Relaxed structures: Nb3Te4

In Nb3Te4, every Te atom was replaced by S or Se. Each began in the structure of Nb3Te4, and the atoms and the lattice relaxed within its symmetry.

Nb3Te4 (P63/m), relaxed in r2SCAN+SOC (our DFT code):
{"group": "P6_3/m", "cell": {"a": 10.807, "c": 3.666}, "sites": [["Nb", "6h", 0.1009, 0.6124, 0.75], ["Te", "2c", "1/3", "2/3", 0.25], ["Te", "6h", 0.0641, 0.3381, 0.75]]}

Nb3Te4 (P63/m), relaxed in vdW-DF (SIESTA):
{"group": "P6_3/m", "cell": {"a": 10.996, "c": 3.741}, "sites": [["Nb", "6h", 0.099, 0.6101, 0.75], ["Te", "2c", "1/3", "2/3", 0.25], ["Te", "6h", 0.0631, 0.3344, 0.75]]}

Nb3S4 (P63/m), relaxed in vdW-DF (SIESTA):
{"group": "P6_3/m", "cell": {"a": 9.775, "c": 3.437}, "sites": [["Nb", "6h", 0.1108, 0.626, 0.75], ["S", "2c", "1/3", "2/3", 0.25], ["S", "6h", 0.0573, 0.3442, 0.75]]}
